Relaxed structures: PbSnSSe

In PbSnSSe, one Pb atom in 7 was replaced by Cu, Sb or Bi. All runs used one cell of 28 atoms, in which the atoms and the lattice relaxed.

Cu substituting for Pb in PbSnSSe (R3m), 1 in 7, relaxed in PBEsol (VASP):
{"group": "R3", "cell": {"a": 10.951, "c": 20.617}, "sites": [["Cu", "3a", 0, 0, 0.7245], ["Pb", "9b", 0.0536, 0.2468, 0.4495], ["Pb", "9b", 0.1406, 0.7181, 0.7834], ["S", "3a", 0, 0, 0.0364], ["S", "9b", 0.0475, 0.2229, 0.7062], ["S", "9b", 0.1471, 0.7163, 0.0362], ["Se", "3a", 0, 0, 0.5398], ["Se", "9b", 0.0472, 0.2378, 0.2075], ["Se", "9b", 0.144, 0.7104, 0.543], ["Sn", "3a", 0, 0, 0.2906], ["Sn", "9b", 0.0474, 0.2357, 0.9556], ["Sn", "9b", 0.1371, 0.7087, 0.2882]]}

Sb substituting for Pb in PbSnSSe (R3m), 1 in 7, relaxed in PBEsol (VASP):
{"group": "R3", "cell": {"a": 11.049, "c": 20.522}, "sites": [["Pb", "9b", 0.0481, 0.8103, 0.0275], ["Pb", "9b", 0.1437, 0.4291, 0.3606], ["S", "3a", 0, 0, 0.1114], ["S", "9b", 0.0492, 0.8099, 0.7769], ["S", "9b", 0.1526, 0.4455, 0.1064], ["Sb", "3a", 0, 0, 0.3619], ["Se", "3a", 0, 0, 0.6038], ["Se", "9b", 0.0421, 0.8143, 0.2728], ["Se", "9b", 0.1434, 0.4276, 0.6044], ["Sn", "3a", 0, 0, 0.8539], ["Sn", "9b", 0.0472, 0.8088, 0.5206], ["Sn", "9b", 0.1441, 0.4282, 0.8538]]}

Bi substituting for Pb in PbSnSSe (R3m), 1 in 7, relaxed in PBEsol (VASP):
{"group": "R3", "cell": {"a": 11.06, "c": 20.585}, "sites": [["Bi", "3a", 0, 0, 0.9311], ["Pb", "9b", 0.0474, 0.8103, 0.5988], ["Pb", "9b", 0.1434, 0.43, 0.9317], ["S", "3a", 0, 0, 0.6827], ["S", "9b", 0.0484, 0.8097, 0.3487], ["S", "9b", 0.1476, 0.4384, 0.68], ["Se", "3a", 0, 0, 0.1753], ["Se", "9b", 0.0441, 0.8125, 0.8438], ["Se", "9b", 0.1431, 0.4281, 0.1761], ["Sn", "3a", 0, 0, 0.425], ["Sn", "9b", 0.0497, 0.811, 0.0915], ["Sn", "9b", 0.1442, 0.4273, 0.4247]]}
